Tetragonal KPd2P2 from first principles

KPd2P2 was derived from KRh2P2 (I4/mmm) by replacing Rh by Pd.

The geometry is from r2SCAN (our DFT code, 500 eV cutoff) under symmetry constraints. Values from the hybrid HSE06 (our DFT code) follow a separate relaxation.

Computing times, on virtual CPUs of a shared AMD EPYC server
Method | k-points | One run
r2SCAN (our DFT code) | 9×9×9 | 43 s on 1 CPU
r2SCAN+SOC (our DFT code) | 9×9×9 | 63 s on 1 CPU
HSE06 (our DFT code) | 7×7×7 | 28 s on 4 CPUs
HISS (our DFT code) | 7×7×7 | 30 s on 4 CPUs
PBEsol+DMFT (w2dynamics) | 10×10×10 | not given
One run is the wall time to compute the 5-atom cell from scratch, at fixed geometry with those k-points, plus any analysis of its bands, orbitals and charges, which differs between methods. DMFT's k-points and times are for primitive cells, which can have fewer atoms, and one run covers its bands and all the iterations of its loop.

The formation energy's elemental references include orthorhombic P. The plasma energy is the unscreened one, from the bands' slopes on the Fermi surface, which was sampled on a fine grid of its own, and not on the k-mesh. It is not the plasmon's energy, which is shifted by transitions between bands. Among metals that have been measured, Drude fits to optical data mostly come within 10% of such values for simple and noble metals. They are up to about 40% lower for transition metals and their compounds, and lower still for strongly correlated ones. The mean over directions is a root mean square, and can be far from the value in any one direction: here the values in the basal plane and along c differ by a factor of up to 5.1. In so anisotropic a metal, the value for the direction that conducts least is rough, and can be off twofold or more. The product ρλ of resistivity and mean free path follows from the Fermi surface alone, which was sampled on a fine grid of its own, and not on the k-mesh. It assumes one mean free path λ for all electrons, and gives neither ρ nor λ by itself. The smaller it is, the less resistivity a thin film's or wire's surfaces add. As a guide to real films it is rough: among metals that have been measured, fits to resistivity against thickness match it for some, and are larger for most, at times tenfold. The mean over directions is a harmonic one, and can be far from the value in any one direction: here the values in the basal plane and along c differ more than tenfold. HSE06 tends to make a metal's bands too wide and its moments too large, so a GGA is often nearer to measurement.

The crystal is tetragonal (I4/mmm). Its primitive cell in extended XYZ format, in Å:
5
Lattice="0 -4.1863 0 -4.1863 0 0 2.0932 -2.0932 -6.1279" pbc="T T T"
P -2.093 -2.093 -1.93
P 0 -4.186 -4.197
K 0 0 0
Pd -2.093 -4.186 -3.064
Pd 0 -2.093 -3.064

At 0 K, BEEF-vdW in the program VASP finds no imaginary vibration at the zone centre, though HSE06 finds a vibration that is very soft or unstable.

Method | Formation energy (eV/atom) | Volume per atom (Å³) | Drude plasma energy (mean over directions), in eV | Resistivity times mean free path, ρλ (mean over directions), in 10⁻¹⁶ Ω m²
r2SCAN | −0.505 | 21.48 | 5.08 | 13.6
HSE06 | −0.499 | 21.93 | n/a | n/a

It has no band gap in r2SCAN, and the states at the Fermi level are mainly P p and Pd d. It has none in HSE06 or HISS either. Dynamical mean-field theory (PBEsol+DMFT in w2dynamics; U = 5.1 eV and J = 0.7 eV on Pd d; a static U of 2 eV on P p) describes the paramagnet at 600 K. Such results depend on U and J, and some true Mott insulators stay metals. The paramagnet is a Fermi liquid. It has a mass enhancement of 1.0 and no large unscreened d moment.